Relaxed structures: Fe4Ir3Ni

In Fe4Ir3Ni, one Ir atom in 12 (next to 8 Fe and 4 Ni) was replaced by Co or Ru. All runs used one cell of 32 atoms, in which the atoms and the lattice relaxed.

Co substituting for Ir (next to 8 Fe and 4 Ni) in Fe4Ir3Ni (C2/m), 1 in 12, spin-polarized, not the ground state, relaxed in PBEsol:
{"group": "C2/m", "cell": {"a": 10.394, "b": 10.389, "c": 7.574, "beta": 110.06}, "sites": [["Co", "2a", 0, 0, 0], ["Fe", "8j", 0.0625, 0.1233, 0.7583], ["Fe", "8j", 0.0635, 0.3752, 0.7546], ["Fe", "8j", 0.1833, 0.123, 0.2408], ["Fe", "8j", 0.1861, 0.3751, 0.2463], ["Ir", "2b", 0, 0.5, 0], ["Ir", "4e", 0.25, 0.25, 0], ["Ir", "4i", 0.1249, 0, 0.5001], ["Ir", "4i", 0.1255, 0.5, 0.5013], ["Ir", "8j", 0.1246, 0.2498, 0.4986], ["Ni", "4g", 0, 0.2497, 0], ["Ni", "4i", 0.2494, 0, 0.9989]]}

Ru substituting for Ir (next to 8 Fe and 4 Ni) in Fe4Ir3Ni (C2/m), 1 in 12, spin-polarized, not the ground state, relaxed in PBEsol:
{"group": "C2/m", "cell": {"a": 10.393, "b": 10.388, "c": 7.617, "beta": 109.94}, "sites": [["Fe", "8j", 0.063, 0.1243, 0.7552], ["Fe", "8j", 0.0636, 0.3749, 0.7542], ["Fe", "8j", 0.1855, 0.1242, 0.2449], ["Fe", "8j", 0.1866, 0.375, 0.2457], ["Ir", "2b", 0, 0.5, 0], ["Ir", "4e", 0.25, 0.25, 0], ["Ir", "4i", 0.125, 0, 0.5006], ["Ir", "4i", 0.1255, 0.5, 0.5016], ["Ir", "8j", 0.1246, 0.2499, 0.4983], ["Ni", "4g", 0, 0.2497, 0], ["Ni", "4i", 0.2497, 0, 0.0001], ["Ru", "2a", 0, 0, 0]]}
